Relaxed structures: TbIr2Si2

Films of TbIr2Si2 with (100) faces were cut to different thicknesses. Each has the bulk's composition, and bare surfaces. The in-plane lattice was held at the bulk's, and all atoms relaxed.

TbIr2Si2 (I4/mmm), spin-polarized, relaxed in PBEsol:
{"group": "I4/mmm", "cell": {"a": 4.036, "c": 9.907}, "sites": [["Ir", "4d", 0, 0.5, 0.25], ["Si", "4e", 0, 0, 0.3788], ["Tb", "2a", 0, 0, 0]]}

The (100) surface of TbIr2Si2 (I4/mmm), 6.1 Å film, spin-polarized, relaxed in PBEsol:
15
Lattice="9.9075 0 0 0 4.0358 0 0 0 17.0359" pbc="T T F"
Si 1.274 2.018 6.367
Si 8.633 2.018 6.367
Tb 4.954 2.018 6.535
Ir 2.423 0 6.588
Ir 7.485 0 6.588
Tb 0 0 8.518
Si 3.738 0 8.518
Si 6.17 0 8.518
Ir 2.51 2.018 8.518
Ir 7.397 2.018 8.518
Ir 2.423 0 10.448
Ir 7.485 0 10.448
Tb 4.954 2.018 10.501
Si 1.274 2.018 10.669
Si 8.633 2.018 10.669

The (100) surface of TbIr2Si2 (I4/mmm), 8.1 Å film, spin-polarized, relaxed in PBEsol:
20
Lattice="9.9075 0 0 0 4.0358 0 0 0 19.0539" pbc="T T F"
Si 1.314 2.018 6.338
Si 8.593 2.018 6.338
Tb 4.954 2.018 6.549
Ir 2.456 0 6.6
Ir 7.452 0 6.6
Tb 0 0 8.381
Ir 2.509 2.018 8.522
Ir 7.399 2.018 8.522
Si 3.753 0 8.559
Si 6.155 0 8.559
Ir 2.445 0 10.532
Ir 7.463 0 10.532
Si 1.201 2.018 10.495
Si 8.707 2.018 10.495
Tb 4.954 2.018 10.673
Tb 0 0 12.505
Ir 2.498 2.018 12.454
Ir 7.409 2.018 12.454
Si 3.639 0 12.716
Si 6.268 0 12.716
